Trigonal Hg2Zn3S2Te3 from first principles

This crystal was built from Cd2Zn3S2Te3 (R3m; itself made from ZnTe by substitution) by replacing Cd by Hg.

Method
We optimised the atoms and lattice with plane-wave r2SCAN, keeping the symmetry. For comparison we relaxed it with PBEsol and the machine-learned potential PET-MAD-S 1.6.

Computing times, on virtual CPUs of a shared AMD EPYC server
Method | k-points | One run
r2SCAN | 7×7×7 | 3.1 min on 1 CPU
PBEsol | 7×7×7 | 91 s on 1 CPU
PET-MAD-S 1.6 | n/a | under 1 s on 1 CPU
One run is the wall time to compute the 10-atom cell from scratch, at fixed geometry with those k-points, plus any analysis of its bands, orbitals and charges, which differs between methods.

The formation energy's elemental references include the S8 molecule.

Structure
Trigonal, R3m (No. 160, hexagonal axes), with a = 4.259 Å, c = 52.396 Å
S 3a (0, 0, 0.4520), 3a (0, 0, 0.8503)
Zn 3a (0, 0, 0.1077), 3a (0, 0, 0.8944), 3a (0, 0, 0.2956)
Hg 3a (0, 0, 0.6995), 3a (0, 0, 0.5011)
Te 3a (0, 0, 0.0573), 3a (0, 0, 0.2454), 3a (0, 0, 0.6465)

Properties
Property | r2SCAN | PBEsol | PET-MAD-S 1.6
Formation energy (eV/atom) | −0.438 | −0.328 | −0.461
Volume per atom (Å³) | 27.43 | 26.77 | 27.38
Bulk modulus (GPa) | n/a | 52 | 49
Shear modulus (GPa) | n/a | 19 | 19
Debye temperature from elasticity (K) | n/a | 192 | 194
Highest TO phonon at Γ (cm⁻¹) | 310 | 310 | 304

It has no band gap in r2SCAN.

Stability
At 0 K, r2SCAN finds no imaginary vibration at the zone centre.